Mo2Nb3N5 (P-6m2)

This crystal was derived from Ta2Nb3N5 (P-6m2; itself made from NbN by substitution) by replacing Ta by Mo.

How was it computed?
The geometry is from PBEsol (our DFT code, 420 eV cutoff) under symmetry constraints. Values from the machine-learned potential PET-OMat-S follow a separate relaxation.

Computing times, on virtual CPUs of a shared AMD EPYC server
Method | k-points | One run
PBEsol (our DFT code) | 12×12×2 | 21 s on 1 CPU
r2SCAN (our DFT code) | 12×12×2 | 38 s on 1 CPU
mBEEF (VASP) | 12×12×2 | not given
HSE06 (our DFT code) | 11×11×2 | 57 s on 4 CPUs
HSEsol (our DFT code) | 7×7×1 | 45 s on 1 CPU
PET-OMat-S | n/a | under 1 s on 1 CPU
One run is the wall time to compute the 10-atom cell from scratch, at fixed geometry with those k-points, plus any analysis of its bands, orbitals and charges, which differs between methods.

The resistivity is only the part that phonons cause in a perfect, ordered crystal, by the Boltzmann equation with harmonic phonons and no thermal expansion. In tests, half of 74 compounds measured 1.1 to 2 times r2SCAN's value, or 1.2 to 2.1 times PBEsol's, in part from their defects. A quarter measured more, carbides often several times as much, and a few about a third less than was computed. With a mean free path under about 3 nm a real metal's resistivity begins to saturate. That is left out, and may be why PBEsol puts titanium's and vanadium's about 25% high. Vanadium's is 60% high in r2SCAN, which makes its coupling too strong. The mean over directions is the inverse of the mean conductivity, and is near a polycrystal's value.

What does the calculation predict?
Formation energy (eV/atom): PBEsol gives −0.980, PET-OMat-S gives −0.834
Volume per atom (Å³): PBEsol gives 10.36, PET-OMat-S gives 10.74
Resistivity from phonons at 300 K (mean over directions), in μΩ cm: PBEsol gives 77.1
Bulk modulus (GPa): PBEsol gives 353, PET-OMat-S gives 324

It has no band gap in PBEsol, and the states at the Fermi level are mainly Mo d and Nb d. It has none in HSE06 either. r2SCAN in our DFT code disagrees on the resistivity from phonons at 300 K (mean over directions), giving 99.0 μΩ cm.

What is known of its stability?
At 0 K, PBEsol finds no imaginary vibration in a supercell of 500 atoms.

Where are the atoms?
{"space_group": "P-6m2 (No. 187)", "abc_angstrom": [2.907, 2.907, 14.156], "angles": [90, 90, 120], "sites": [["N", "2h", 0.3333, 0.6667, 0.1956], ["N", "1c", 0.3333, 0.6667, 0], ["N", "2h", 0.3333, 0.6667, 0.3986], ["Nb", "2i", 0.6667, 0.3333, 0.2971], ["Nb", "1f", 0.6667, 0.3333, 0.5], ["Mo", "2i", 0.6667, 0.3333, 0.0977]]}